Relaxed structures: PdS2

In PdS2, every S atom was replaced by Se or Te. Each began in the structure of PdS2, and the atoms and the lattice relaxed within its symmetry.

PdS2 (Pbca), relaxed in rev-vdW-DF2 (VASP):
{"group": "Pbca", "cell": {"a": 5.511, "b": 5.588, "c": 7.384}, "sites": [["Pd", "4a", 0, 0, 0], ["S", "8c", 0.1048, 0.1101, 0.4149]]}

PdTe2 (Pa-3), relaxed in rev-vdW-DF2 (VASP):
{"group": "Pa-3", "cell": {"a": 6.645}, "sites": [["Pd", "4b", 0, 0, 0.5], ["Te", "8c", 0.1312, 0.1312, 0.1312]]}
